Relaxed structures: Pd2Si

In Pd2Si, one Pd atom in 18 (11-fold site) was replaced by Mn, Cd or In. All runs used one cell of 27 atoms, in which the atoms and the lattice relaxed.

Mn substituting for Pd (11-fold site) in Pd2Si (P31m), 1 in 18, spin-polarized, relaxed in r2SCAN:
27
Lattice="-6.4878 -0.0106 -3.4986 -3.2369 5.6065 3.5027 3.253 5.6133 -3.4986" pbc="T T T"
Pd -4.101 7.103 -5.344
Pd -4.027 4.108 -5.174
Pd -1.544 5.541 -5.174
Pd -5.073 2.118 -3.474
Pd 0.702 5.453 -3.474
Pd -5.787 5.67 -3.537
Si -3.295 5.707 -3.496
Pd -2.017 7.846 -3.537
Pd -5.192 8.992 -3.524
Si -6.434 11.143 -3.488
Mn -1.933 3.347 -3.426
Si -6.474 3.737 -1.811
Pd -4.092 4.148 -1.786
Pd -8.015 5.573 -1.786
Pd -1.546 5.617 -1.786
Si -6.524 7.438 -1.833
Si 0.001 7.475 -1.811
Si -3.18 9.369 -1.833
Pd -0.819 9.727 -1.786
Pd -0.858 1.487 -1.687
Pd -4.13 7.153 -1.715
Si -3.266 1.804 -1.587
Si 0.071 3.731 -1.587
Pd -1.98 3.43 -0.051
Pd -5.813 5.678 0.022
Si -3.266 5.656 -0.01
Pd -2.01 7.873 0.022

Mn substituting for Pd (11-fold site) in Pd2Si (P31m), 1 in 18, spin-polarized, relaxed in PBEsol:
27
Lattice="-6.4524 0.0038 -3.4617 -3.23 5.5946 3.4627 3.2229 5.5898 -3.4617" pbc="T T T"
Pd -4.096 7.094 -5.273
Pd -4.029 4.104 -5.127
Pd -1.54 5.542 -5.127
Pd -5.77 5.651 -3.495
Si -3.277 5.676 -3.463
Pd -2.009 7.823 -3.495
Pd -5.183 8.978 -3.479
Si -6.43 11.136 -3.452
Pd -5.069 2.136 -3.438
Mn -1.93 3.342 -3.403
Pd 0.685 5.458 -3.438
Si -6.447 3.743 -1.779
Pd -4.076 4.139 -1.768
Pd -7.977 5.579 -1.76
Pd -1.546 5.599 -1.768
Si -6.485 7.442 -1.785
Si -0.018 7.455 -1.779
Si -3.203 9.337 -1.785
Pd -0.843 9.698 -1.76
Pd -0.857 1.484 -1.678
Pd -4.113 7.125 -1.705
Si -3.241 1.831 -1.623
Si 0.035 3.722 -1.623
Pd -1.975 3.421 -0.043
Pd -5.787 5.649 0.013
Si -3.253 5.634 -0.008
Pd -1.999 7.837 0.013

Mn substituting for Pd (11-fold site) in Pd2Si (P31m), 1 in 18, spin-polarized, relaxed in r2SCAN+rVV10:
27
Lattice="-6.4746 -0.0093 -3.4783 -3.2315 5.5971 3.4825 3.2454 5.6025 -3.4783" pbc="T T T"
Pd -4.093 7.089 -5.316
Pd -4.018 4.1 -5.142
Pd -1.542 5.53 -5.142
Pd -5.059 2.114 -3.452
Pd 0.699 5.439 -3.452
Pd -5.776 5.661 -3.517
Si -3.289 5.697 -3.475
Pd -2.014 7.833 -3.517
Pd -5.181 8.974 -3.507
Si -6.421 11.122 -3.468
Mn -1.93 3.343 -3.403
Si -6.462 3.731 -1.805
Pd -4.085 4.142 -1.774
Pd -8 5.565 -1.777
Pd -1.544 5.609 -1.774
Si -6.511 7.428 -1.822
Si 0 7.462 -1.805
Si -3.177 9.353 -1.822
Pd -0.82 9.71 -1.777
Pd -0.856 1.483 -1.674
Pd -4.123 7.141 -1.703
Si -3.259 1.802 -1.577
Si 0.07 3.723 -1.577
Pd -1.977 3.425 -0.051
Si -3.261 5.648 -0.009
Pd -5.806 5.67 0.022
Pd -2.008 7.864 0.022

Cd substituting for Pd (11-fold site) in Pd2Si (P31m), 1 in 18, relaxed in r2SCAN:
27
Lattice="-6.5508 -0.0372 -3.479 -3.2482 5.626 3.4881 3.3076 5.6546 -3.479" pbc="T T T"
Pd -4.109 7.117 -5.358
Pd -4.03 4.102 -5.129
Pd -1.538 5.542 -5.129
Pd -5.093 2.075 -3.451
Pd 0.75 5.448 -3.451
Pd -5.809 5.712 -3.531
Si -3.336 5.778 -3.466
Pd -2.042 7.886 -3.531
Pd -5.201 9.008 -3.526
Si -6.431 11.139 -3.471
Cd -1.935 3.352 -3.358
Si -6.525 3.718 -1.854
Si -6.597 7.432 -1.882
Si 0.043 7.51 -1.854
Si -3.138 9.429 -1.882
Pd -4.151 4.16 -1.765
Pd -8.069 5.556 -1.801
Pd -1.527 5.675 -1.765
Pd -0.777 9.766 -1.801
Pd -4.154 7.194 -1.694
Pd -0.849 1.47 -1.64
Si -3.31 1.745 -1.453
Si 0.144 3.739 -1.453
Pd -1.992 3.451 -0.079
Pd -5.866 5.746 0.045
Si -3.286 5.691 -0.014
Pd -2.043 7.953 0.045

Cd substituting for Pd (11-fold site) in Pd2Si (P31m), 1 in 18, relaxed in PBEsol:
27
Lattice="-6.53 -0.0315 -3.4392 -3.2421 5.6156 3.4473 3.2923 5.6394 -3.4392" pbc="T T T"
Pd -4.105 7.111 -5.289
Pd -4.023 4.095 -5.07
Pd -1.534 5.531 -5.07
Pd -5.791 5.691 -3.483
Pd -2.033 7.861 -3.483
Pd -5.195 8.998 -3.487
Pd -5.079 2.071 -3.408
Pd 0.746 5.434 -3.408
Si -3.327 5.763 -3.422
Si -6.426 11.131 -3.432
Cd -1.935 3.352 -3.325
Si -6.582 7.424 -1.868
Si -3.139 9.412 -1.868
Si -6.509 3.72 -1.811
Pd -8.051 5.555 -1.784
Si 0.033 7.497 -1.811
Pd -0.786 9.75 -1.784
Pd -4.14 4.144 -1.742
Pd -1.519 5.658 -1.742
Pd -4.15 7.188 -1.677
Pd -0.851 1.473 -1.631
Si -3.299 1.747 -1.447
Si 0.137 3.73 -1.447
Pd -1.988 3.443 -0.073
Pd -5.853 5.727 0.029
Si -3.279 5.679 -0.021
Pd -2.033 7.932 0.029

Cd substituting for Pd (11-fold site) in Pd2Si (P31m), 1 in 18, relaxed in r2SCAN+rVV10:
27
Lattice="-6.5393 -0.0359 -3.4557 -3.2436 5.618 3.4649 3.3008 5.6453 -3.4557" pbc="T T T"
Pd -4.103 7.107 -5.323
Pd -4.022 4.094 -5.093
Pd -1.535 5.53 -5.093
Pd -5.799 5.702 -3.507
Pd -2.038 7.873 -3.507
Pd -5.193 8.994 -3.507
Pd -5.082 2.072 -3.423
Pd 0.747 5.437 -3.423
Si -3.33 5.768 -3.442
Si -6.422 11.123 -3.448
Cd -1.932 3.347 -3.333
Si -6.585 7.424 -1.872
Si -3.136 9.415 -1.872
Si -6.514 3.715 -1.843
Pd -4.145 4.154 -1.751
Pd -8.056 5.552 -1.791
Pd -1.525 5.666 -1.751
Si 0.04 7.499 -1.843
Pd -0.78 9.753 -1.791
Pd -4.149 7.187 -1.684
Pd -0.848 1.468 -1.626
Si -3.304 1.743 -1.443
Si 0.143 3.733 -1.443
Pd -1.99 3.446 -0.077
Pd -5.859 5.74 0.042
Si -3.282 5.685 -0.014
Pd -2.041 7.944 0.042

In substituting for Pd (11-fold site) in Pd2Si (P31m), 1 in 18, relaxed in r2SCAN:
27
Lattice="-6.5966 -0.0194 -3.4374 -3.2832 5.6867 3.4402 3.3151 5.7031 -3.4374" pbc="T T T"
Pd -4.169 7.221 -5.298
Pd -4.07 4.156 -5.05
Pd -1.564 5.603 -5.05
Pd -5.865 5.792 -3.483
Pd -2.083 7.975 -3.483
Pd -5.268 9.125 -3.484
Pd -5.161 2.099 -3.419
Pd 0.763 5.52 -3.419
Si -3.41 5.906 -3.419
Si -6.515 11.284 -3.441
In -1.978 3.427 -3.309
Si -6.679 7.514 -1.854
Si -3.168 9.541 -1.854
Si -6.59 3.782 -1.801
Pd -4.183 4.194 -1.775
Pd -8.146 5.623 -1.791
Pd -1.541 5.72 -1.775
Si 0.02 7.598 -1.801
Pd -0.797 9.866 -1.791
Pd -0.868 1.504 -1.694
Pd -4.225 7.318 -1.623
Si -3.347 1.75 -1.41
Si 0.158 3.773 -1.41
Pd -2.007 3.476 -0.093
Pd -5.924 5.707 0.006
Si -3.304 5.723 -0.044
Pd -1.98 7.984 0.006

In substituting for Pd (11-fold site) in Pd2Si (P31m), 1 in 18, relaxed in PBEsol:
27
Lattice="-6.5906 -0.0152 -3.3837 -3.2839 5.6878 3.3863 3.3084 5.7001 -3.3837" pbc="T T T"
Pd -4.177 7.234 -5.213
Pd -4.066 4.147 -4.969
Pd -1.559 5.594 -4.969
Pd -5.152 2.091 -3.356
Pd 0.765 5.508 -3.356
Pd -5.851 5.779 -3.425
Si -3.407 5.901 -3.362
Pd -2.079 7.957 -3.425
Pd -5.275 9.136 -3.435
Si -6.52 11.292 -3.386
In -1.981 3.43 -3.254
Si -6.587 3.789 -1.76
Pd -8.138 5.632 -1.771
Si -6.678 7.517 -1.842
Si 0.013 7.599 -1.76
Si -3.171 9.542 -1.842
Pd -0.808 9.864 -1.771
Pd -0.871 1.509 -1.657
Pd -4.189 4.186 -1.74
Pd -1.531 5.72 -1.74
Pd -4.234 7.333 -1.609
Si -3.343 1.746 -1.393
Si 0.159 3.768 -1.393
Pd -2.01 3.482 -0.093
Pd -5.919 5.733 0.001
Si -3.31 5.733 -0.048
Pd -2.006 7.992 0.001

In substituting for Pd (11-fold site) in Pd2Si (P31m), 1 in 18, relaxed in r2SCAN+rVV10:
27
Lattice="-6.5891 -0.0194 -3.4096 -3.2796 5.6805 3.4126 3.3114 5.6966 -3.4096" pbc="T T T"
Pd -4.165 7.214 -5.258
Pd -4.061 4.147 -5.007
Pd -1.561 5.591 -5.007
Pd -5.856 5.783 -3.457
Pd -2.081 7.963 -3.457
Pd -5.262 9.115 -3.462
Pd -5.149 2.093 -3.384
Pd 0.762 5.506 -3.384
Si -3.405 5.897 -3.39
Si -6.506 11.269 -3.412
In -1.976 3.423 -3.276
Si -6.583 3.778 -1.791
Pd -4.182 4.19 -1.758
Pd -8.135 5.619 -1.78
Pd -1.538 5.716 -1.758
Si -6.669 7.506 -1.842
Si 0.019 7.59 -1.791
Si -3.166 9.529 -1.842
Pd -0.799 9.855 -1.78
Pd -0.867 1.502 -1.672
Pd -4.223 7.314 -1.613
Si -3.342 1.745 -1.399
Si 0.16 3.767 -1.399
Pd -2.006 3.475 -0.094
Pd -5.919 5.713 0.008
Si -3.303 5.722 -0.043
Pd -1.988 7.982 0.008
